Relaxed structures: TaMoSeTe3

A uniaxial stress strained a sheet of TaMoSeTe3 in its plane, at right angles to a shortest lattice vector. Positive strain is tensile. The atoms and the rest of the lattice relaxed, so that the only stress is the imposed one.

A sheet of TaMoSeTe3, +0.5% uniaxial strain in its plane, at right angles to a shortest lattice vector, relaxed in r2SCAN (VASP):
6
Lattice="0 3.5777 0 -6.2278 0 0 0 0 16.7259" pbc="T T F"
Te -3.793 0.894 6.55
Se -0.584 2.683 6.734
Ta -2.576 2.683 8.309
Mo -5.914 0.894 8.361
Te -3.759 0.894 10.1
Te -0.598 2.683 10.239

A sheet of TaMoSeTe3, +0.5% uniaxial strain in its plane, at right angles to a shortest lattice vector, relaxed in PBEsol (VASP):
6
Lattice="0 3.4333 0 -6.0999 0 0 0 0 16.7259" pbc="T T F"
Te -3.729 0.858 6.488
Se -0.565 2.575 6.701
Ta -2.516 2.575 8.326
Mo -5.783 0.858 8.354
Te -3.682 0.858 10.153
Te -0.596 2.575 10.271

A sheet of TaMoSeTe3, +0.5% uniaxial strain in its plane, at right angles to a shortest lattice vector, relaxed in rev-vdW-DF2 (CP2K):
6
Lattice="0 3.5797 0 -6.2307 0 0 0 0 16.7259" pbc="T T F"
Te -3.786 0.895 6.513
Se -0.588 2.685 6.706
Ta -2.58 2.685 8.31
Mo -5.917 0.895 8.358
Te -3.755 0.895 10.132
Te -0.605 2.685 10.274

A sheet of TaMoSeTe3, +1% uniaxial strain in its plane, at right angles to a shortest lattice vector, relaxed in r2SCAN (VASP):
6
Lattice="0 3.5755 0 -6.2588 0 0 0 0 16.7259" pbc="T T F"
Te -3.812 0.894 6.552
Se -0.588 2.682 6.739
Ta -2.589 2.682 8.309
Mo -5.94 0.894 8.361
Te -3.778 0.894 10.097
Te -0.601 2.682 10.235

A sheet of TaMoSeTe3, +1% uniaxial strain in its plane, at right angles to a shortest lattice vector, relaxed in PBEsol (VASP):
6
Lattice="0 3.4268 0 -6.1303 0 0 0 0 16.7259" pbc="T T F"
Te -3.749 0.857 6.489
Se -0.569 2.57 6.703
Ta -2.526 2.57 8.326
Mo -5.809 0.857 8.354
Te -3.701 0.857 10.151
Te -0.599 2.57 10.269

A sheet of TaMoSeTe3, +1% uniaxial strain in its plane, at right angles to a shortest lattice vector, relaxed in rev-vdW-DF2 (CP2K):
6
Lattice="0 3.5769 0 -6.2617 0 0 0 0 16.7259" pbc="T T F"
Te -3.806 0.894 6.516
Se -0.593 2.683 6.709
Ta -2.59 2.683 8.309
Mo -5.945 0.894 8.358
Te -3.774 0.894 10.129
Te -0.609 2.683 10.272

A sheet of TaMoSeTe3, +2% uniaxial strain in its plane, at right angles to a shortest lattice vector, relaxed in r2SCAN (VASP):
6
Lattice="0 3.5689 0 -6.3208 0 0 0 0 16.7259" pbc="T T F"
Te -3.852 0.892 6.558
Se -0.596 2.677 6.745
Ta -2.61 2.677 8.307
Mo -5.996 0.892 8.361
Te -3.816 0.892 10.09
Te -0.609 2.677 10.23

A sheet of TaMoSeTe3, +2% uniaxial strain in its plane, at right angles to a shortest lattice vector, relaxed in PBEsol (VASP):
6
Lattice="0 3.4097 0 -6.191 0 0 0 0 16.7259" pbc="T T F"
Te -3.79 0.852 6.491
Se -0.577 2.557 6.706
Ta -2.543 2.557 8.326
Mo -5.865 0.852 8.355
Te -3.738 0.852 10.147
Te -0.608 2.557 10.268

A sheet of TaMoSeTe3, +2% uniaxial strain in its plane, at right angles to a shortest lattice vector, relaxed in rev-vdW-DF2 (CP2K):
6
Lattice="0 3.5716 0 -6.3237 0 0 0 0 16.7259" pbc="T T F"
Te -3.846 0.893 6.523
Se -0.601 2.679 6.715
Ta -2.611 2.679 8.308
Mo -6.001 0.893 8.358
Te -3.813 0.893 10.121
Te -0.616 2.679 10.267

A sheet of TaMoSeTe3, +2% uniaxial strain in its plane, at right angles to a shortest lattice vector, other dimensions held, relaxed in r2SCAN (VASP):
6
Lattice="0 3.5807 0 -6.3208 0 0 0 0 16.7259" pbc="T T F"
Te -3.852 0.895 6.56
Se -0.596 2.686 6.748
Ta -2.613 2.686 8.307
Mo -5.996 0.895 8.361
Te -3.816 0.895 10.089
Te -0.608 2.686 10.227

A sheet of TaMoSeTe3, +2% uniaxial strain in its plane, at right angles to a shortest lattice vector, other dimensions held, relaxed in PBEsol (VASP):
6
Lattice="0 3.4448 0 -6.191 0 0 0 0 16.7259" pbc="T T F"
Te -3.788 0.861 6.507
Se -0.575 2.584 6.711
Ta -2.546 2.584 8.323
Mo -5.87 0.861 8.356
Te -3.739 0.861 10.135
Te -0.605 2.584 10.262

A sheet of TaMoSeTe3, +2% uniaxial strain in its plane, at right angles to a shortest lattice vector, other dimensions held, relaxed in rev-vdW-DF2 (CP2K):
6
Lattice="0 3.5826 0 -6.3237 0 0 0 0 16.7259" pbc="T T F"
Te -3.845 0.896 6.525
Se -0.601 2.687 6.718
Ta -2.614 2.687 8.308
Mo -6.001 0.896 8.358
Te -3.813 0.896 10.119
Te -0.616 2.687 10.264
